Relaxed structures: AgCd2GaS2Se2

In AgCd2GaS2Se2, one Ga atom in 4 was replaced by Al, Zn or Ge. All runs used one cell of 32 atoms, in which the atoms and the lattice relaxed.

AgCd2GaS2Se2 (Pm), relaxed in r2SCAN:
{"group": "Pm", "cell": {"a": 6.832, "b": 4.084, "c": 7.293, "beta": 91.1}, "sites": [["Ag", "1a", 0.9955, 0, 0.9961], ["Cd", "1b", 0.4597, 0.5, 0.8605], ["Cd", "1b", 0.992, 0.5, 0.5179], ["Ga", "1a", 0.4837, 0, 0.3531], ["S", "1b", 0.1013, 0.5, 0.8379], ["S", "1b", 0.6007, 0.5, 0.5076], ["Se", "1a", 0.1355, 0, 0.3358], ["Se", "1a", 0.6158, 0, 0.0499]]}

AgCd2GaS2Se2 (Pm), relaxed in PBEsol:
{"group": "Pm", "cell": {"a": 6.76, "b": 4.073, "c": 7.201, "beta": 90.87}, "sites": [["Ag", "1a", 0.9978, 0, 0.9953], ["Cd", "1b", 0.4607, 0.5, 0.8589], ["Cd", "1b", 0.9913, 0.5, 0.5194], ["Ga", "1a", 0.4837, 0, 0.3534], ["S", "1b", 0.0997, 0.5, 0.842], ["S", "1b", 0.6013, 0.5, 0.5091], ["Se", "1a", 0.1309, 0, 0.3349], ["Se", "1a", 0.6188, 0, 0.0457]]}

AgCd2GaS2Se2 (Pm), relaxed in HSE06:
{"group": "Pm", "cell": {"a": 6.847, "b": 4.095, "c": 7.324, "beta": 91.02}, "sites": [["Ag", "1a", 0.9953, 0, 0.9976], ["Cd", "1b", 0.4565, 0.5, 0.8633], ["Cd", "1b", 0.9955, 0.5, 0.5186], ["Ga", "1a", 0.4838, 0, 0.3514], ["S", "1b", 0.1011, 0.5, 0.8367], ["S", "1b", 0.6011, 0.5, 0.5055], ["Se", "1a", 0.1367, 0, 0.3364], ["Se", "1a", 0.6143, 0, 0.0494]]}

Al substituting for Ga in AgCd2GaS2Se2 (Pm), 1 in 4, relaxed in r2SCAN:
32
Lattice="-6.7197 0 -7.2656 6.9458 0 -7.3277 6.8328 -8.1516 -0.0311" pbc="T T T"
Ag 0.23 0 -14.567
Se 1.157 0 -12.104
Ga 3.487 -4.076 -12.042
S 4.272 -6.107 -10.909
S 4.271 -2.004 -10.921
Cd 6.943 -6.113 -10.843
Cd 0.11 -2.039 -10.812
S 0.818 -6.129 -8.493
S 7.655 -6.11 -8.511
S 0.822 -2.042 -8.48
Cd 3.262 -6.11 -8.326
Cd 10.097 -6.128 -8.35
Cd -3.571 -2.042 -8.295
Cd 3.264 -2.023 -8.319
Ag 6.92 -4.062 -7.362
Ag 0.027 0 -7.357
Ag 0.088 -4.09 -7.33
Se 4.319 -4.073 -6.955
Se -2.514 -4.079 -6.924
Se -2.555 0 -6.902
Se 4.336 0 -6.946
Se 0.997 -4.075 -4.852
Se 7.83 -4.077 -4.883
Se 1.004 0 -4.889
Ga 3.374 -4.076 -4.745
Al -3.424 0 -4.674
Ga 3.38 0 -4.741
S 4.157 -6.147 -3.624
Cd 6.839 -6.132 -3.56
S 4.159 -2.045 -3.612
Cd 0.006 -2.02 -3.529
S 0.705 -2.023 -1.197

Al substituting for Ga in AgCd2GaS2Se2 (Pm), 1 in 4, relaxed in PBEsol:
32
Lattice="-6.6639 0 -7.1857 6.8573 0 -7.2186 6.7606 -8.1315 -0.0165" pbc="T T T"
Se 1.089 0 -11.957
Ga 3.424 -4.067 -11.878
S 4.207 -2.004 -10.759
S 4.208 -6.092 -10.748
Cd 6.843 -6.097 -10.678
Cd 0.082 -2.034 -10.662
S 7.547 -6.1 -8.357
S 0.78 -6.108 -8.346
S 0.786 -2.032 -8.341
Cd 3.218 -6.092 -8.225
Cd 9.983 -6.114 -8.238
Cd -3.543 -2.039 -8.209
Cd 3.222 -2.017 -8.222
Ag 6.847 -4.061 -7.257
Ag 0.032 0 -7.257
Ag 0.086 -4.07 -7.241
Ag -6.648 0 -7.174
Se -2.482 -4.07 -6.872
Se 4.279 -4.061 -6.888
Se -2.522 0 -6.851
Se 4.295 0 -6.878
Se 0.944 -4.063 -4.793
Se 7.705 -4.068 -4.81
Se 0.95 0 -4.822
Ga 3.327 -4.064 -4.676
Ga 3.332 0 -4.671
Al -3.397 0 -4.621
S 4.11 -6.128 -3.557
Cd 6.755 -6.115 -3.482
Cd -0.006 -2.017 -3.466
S 4.111 -2.039 -3.546
S 0.683 -2.023 -1.144

Al substituting for Ga in AgCd2GaS2Se2 (Pm), 1 in 4, relaxed in HSE06:
32
Lattice="-6.7366 0 -7.3055 6.9559 0 -7.3612 6.8463 -8.1668 -0.0279" pbc="T T T"
Ag 0.218 0 -14.635
Se 1.163 0 -12.173
Ga 3.491 -4.086 -12.113
S 4.279 -6.121 -10.98
S 4.275 -2.014 -10.991
Cd 6.981 -6.128 -10.895
Cd 0.135 -2.039 -10.867
S 7.659 -6.122 -8.563
S 0.814 -6.139 -8.548
S 0.813 -2.045 -8.535
Cd 10.084 -6.138 -8.358
Cd 3.241 -6.125 -8.336
Cd -3.605 -2.041 -8.308
Cd 3.238 -2.029 -8.33
Ag 0.083 -4.098 -7.355
Ag 6.929 -4.069 -7.383
Ag 0.025 0 -7.376
Se -2.532 -4.087 -6.962
Se 4.314 -4.08 -6.99
Se 4.328 0 -6.983
Se -2.569 0 -6.937
Se 1.008 -4.082 -4.875
Se 7.854 -4.085 -4.903
Se 1.012 0 -4.905
Ga 3.381 -4.081 -4.779
Ga 3.385 0 -4.775
Al -3.431 0 -4.711
S 4.166 -6.153 -3.658
Cd 6.872 -6.139 -3.571
S 4.17 -2.045 -3.646
Cd 0.026 -2.027 -3.543
S 0.705 -2.027 -1.215

Zn substituting for Ga in AgCd2GaS2Se2 (Pm), 1 in 4, relaxed in r2SCAN:
32
Lattice="-6.7486 0 -7.2632 6.9443 0 -7.2965 6.8464 -8.0999 -0.0167" pbc="T T T"
Se 1.08 0 -12.093
Ga 3.493 -4.05 -11.967
S 4.239 -6.098 -10.882
Cd 6.906 -6.106 -10.818
S 4.272 -2.114 -10.843
Cd 0.059 -1.994 -10.802
S 0.818 -6.095 -8.462
S 7.659 -6.044 -8.476
S 0.813 -2.056 -8.459
Cd 10.13 -6.037 -8.378
Cd 3.283 -2.063 -8.361
Cd 3.283 -6.12 -8.288
Cd -3.563 -1.98 -8.271
Ag 0.079 0 -7.357
Ag 0.075 -4.078 -7.295
Ag 6.921 -4.022 -7.312
Ag 6.915 0 -7.279
Se 4.275 0 -6.969
Se 4.308 -4.055 -6.92
Se -2.538 -4.045 -6.903
Se -2.507 0 -6.932
Se 1.008 -4.055 -4.823
Se 7.854 -4.045 -4.839
Se 0.965 0 -4.843
Ga 3.395 -4.05 -4.687
Zn -3.458 0 -4.691
Ga 3.352 0 -4.741
S 4.174 -5.986 -3.564
S 4.141 -2.002 -3.602
Cd 6.789 -6.055 -3.531
Cd -0.057 -2.045 -3.515
S 0.72 -2.005 -1.182

Zn substituting for Ga in AgCd2GaS2Se2 (Pm), 1 in 4, relaxed in PBEsol:
32
Lattice="-6.7017 0 -7.1977 6.8635 0 -7.2005 6.7826 -8.0495 -0.0014" pbc="T T T"
Ag 0.143 0 -14.375
Se 1.035 0 -11.964
Ga 3.435 -4.016 -11.832
S 4.182 -6.052 -10.742
Cd 6.812 -6.07 -10.671
S 4.21 -2.075 -10.714
Cd 0.029 -1.979 -10.669
S 0.781 -6.054 -8.341
S 7.561 -6.014 -8.343
Cd 10.017 -6.005 -8.271
S 0.779 -2.036 -8.342
Cd 3.234 -2.044 -8.27
Cd 3.236 -6.079 -8.209
Cd -3.547 -1.971 -8.208
Ag 0.059 0 -7.263
Ag 0.07 -4.045 -7.208
Ag 6.853 -4.004 -7.21
Se -2.509 -4.019 -6.866
Se 4.273 -4.031 -6.867
Se -2.493 0 -6.882
Se 4.246 0 -6.908
Se 0.96 -4.031 -4.774
Se 7.743 -4.018 -4.775
Se 0.921 0 -4.798
Ga 3.314 0 -4.681
Ga 3.354 -4.034 -4.633
Zn -3.425 0 -4.638
S 4.129 -5.975 -3.515
Cd 6.716 -6.021 -3.461
Cd -0.067 -2.028 -3.46
S 4.101 -1.997 -3.543
S 0.7 -1.995 -1.141

Zn substituting for Ga in AgCd2GaS2Se2 (Pm), 1 in 4, relaxed in HSE06:
32
Lattice="-6.7672 0 -7.3178 6.9552 0 -7.3438 6.8612 -8.0979 -0.013" pbc="T T T"
Se 1.063 0 -12.182
Ga 3.497 -4.058 -12.05
S 4.243 -6.102 -10.967
Cd 6.933 -6.105 -10.884
S 4.28 -2.13 -10.918
Cd 0.072 -1.993 -10.871
S 0.814 -6.09 -8.525
S 7.676 -6.044 -8.537
S 0.815 -2.054 -8.524
Cd 10.147 -6.031 -8.435
Cd 3.286 -2.067 -8.422
Cd 3.278 -6.117 -8.337
Cd -3.583 -1.981 -8.324
Ag 0.08 0 -7.39
Ag 0.068 -4.073 -7.337
Ag 6.93 -4.025 -7.35
Ag 6.914 0 -7.326
Se 4.301 -4.054 -6.967
Se -2.56 -4.044 -6.954
Se -2.523 0 -6.996
Se 4.261 0 -7.021
Se 1.011 -4.054 -4.852
Se 7.872 -4.044 -4.865
Se 0.965 0 -4.861
Ga 3.358 0 -4.778
Ga 3.403 -4.04 -4.719
Zn -3.475 0 -4.739
S 4.186 -5.968 -3.587
S 4.149 -1.996 -3.636
Cd 6.814 -6.047 -3.546
Cd -0.048 -2.051 -3.533
S 0.72 -2.008 -1.194

Ge substituting for Ga in AgCd2GaS2Se2 (Pm), 1 in 4, relaxed in r2SCAN:
32
Lattice="-6.7327 0 -7.1885 6.8295 0 -7.1313 6.7811 -8.4167 0.0286" pbc="T T T"
Se 1.058 0 -11.975
Ga 3.4 -4.402 -11.754
S 4.134 -6.455 -10.722
Cd 6.828 -6.358 -10.674
Cd 0.047 -2.059 -10.703
S 4.173 -2.576 -10.612
S 0.753 -6.324 -8.253
S 7.453 -6.335 -8.289
S 0.672 -2.082 -8.317
Cd 9.931 -6.218 -8.192
Cd 3.15 -2.198 -8.221
Cd 3.22 -6.34 -8.079
Cd -3.561 -2.077 -8.108
Ag 0.085 -4.199 -7.234
Ag 6.866 -4.217 -7.205
Ag 0.068 0 -7.162
Ag 6.711 0 -7.229
Se -2.56 -4.236 -6.864
Se 4.08 0 -6.94
Se 4.222 -4.18 -6.835
Se -2.574 0 -6.788
Se 0.96 -4.187 -4.732
Se 7.741 -4.23 -4.703
Ga 3.256 0 -4.666
Ga 3.351 -4.015 -4.594
Se 0.852 0 -4.635
Ge -3.295 0 -4.362
S 4.086 -1.961 -3.562
S 4.124 -5.841 -3.452
Cd 6.685 -6.229 -3.396
Cd -0.096 -2.188 -3.425
S 0.705 -2.092 -1.093

Ge substituting for Ga in AgCd2GaS2Se2 (Pm), 1 in 4, relaxed in PBEsol:
32
Lattice="-6.6822 0 -7.1116 6.7514 0 -7.0297 6.7168 -8.3652 0.0409" pbc="T T T"
Se 1.01 0 -11.824
Ga 3.346 -4.371 -11.609
S 4.085 -6.407 -10.565
Cd 6.743 -6.324 -10.506
S 4.102 -2.509 -10.497
Cd 0.026 -2.041 -10.547
S 0.648 -2.068 -8.178
S 0.712 -6.283 -8.128
S 7.364 -6.298 -8.137
Cd 9.827 -6.192 -8.076
Cd 3.11 -2.173 -8.117
Cd 3.167 -6.3 -7.99
Cd -3.55 -2.065 -8.031
Ag 0.082 -4.171 -7.135
Ag 6.798 -4.194 -7.095
Ag 0.044 0 -7.069
Ag 6.665 0 -7.112
Se 4.066 0 -6.868
Se -2.528 -4.207 -6.819
Se 4.189 -4.159 -6.778
Se -2.553 0 -6.736
Se 0.916 -4.168 -4.675
Se 7.633 -4.197 -4.634
Se 0.813 0 -4.588
Ga 3.222 0 -4.6
Ga 3.312 -3.994 -4.539
Ge -3.257 0 -4.305
S 4.05 -1.958 -3.494
S 4.067 -5.856 -3.426
Cd -0.109 -2.169 -3.376
Cd 6.608 -6.196 -3.335
S 0.677 -2.083 -1.057

Ge substituting for Ga in AgCd2GaS2Se2 (Pm), 1 in 4, relaxed in HSE06:
32
Lattice="-6.7567 0 -7.2473 6.8449 0 -7.1812 6.8008 -8.4067 0.033" pbc="T T T"
Se 1.046 0 -12.062
Ga 3.407 -4.392 -11.839
S 4.14 -6.446 -10.81
Cd 0.056 -2.054 -10.764
Cd 6.857 -6.352 -10.731
S 4.187 -2.571 -10.686
S 0.689 -2.082 -8.383
S 0.74 -6.308 -8.329
S 7.49 -6.324 -8.35
Cd 3.167 -2.197 -8.282
Cd 9.968 -6.209 -8.249
Cd -3.601 -2.079 -8.175
Cd 3.2 -6.328 -8.142
Ag 0.063 -4.188 -7.264
Ag 6.733 0 -7.269
Ag 6.864 -4.219 -7.231
Ag 0.057 0 -7.209
Se 4.085 0 -6.986
Se -2.589 -4.223 -6.914
Se 4.212 -4.184 -6.88
Se -2.604 0 -6.876
Se 0.967 -4.189 -4.762
Se 7.768 -4.217 -4.729
Se 0.855 0 -4.672
Ga 3.265 0 -4.707
Ga 3.363 -4.014 -4.624
Ge -3.31 0 -4.442
S 4.096 -1.961 -3.596
S 4.143 -5.836 -3.472
Cd -0.086 -2.191 -3.453
Cd 6.715 -6.216 -3.42
S 0.695 -2.099 -1.114
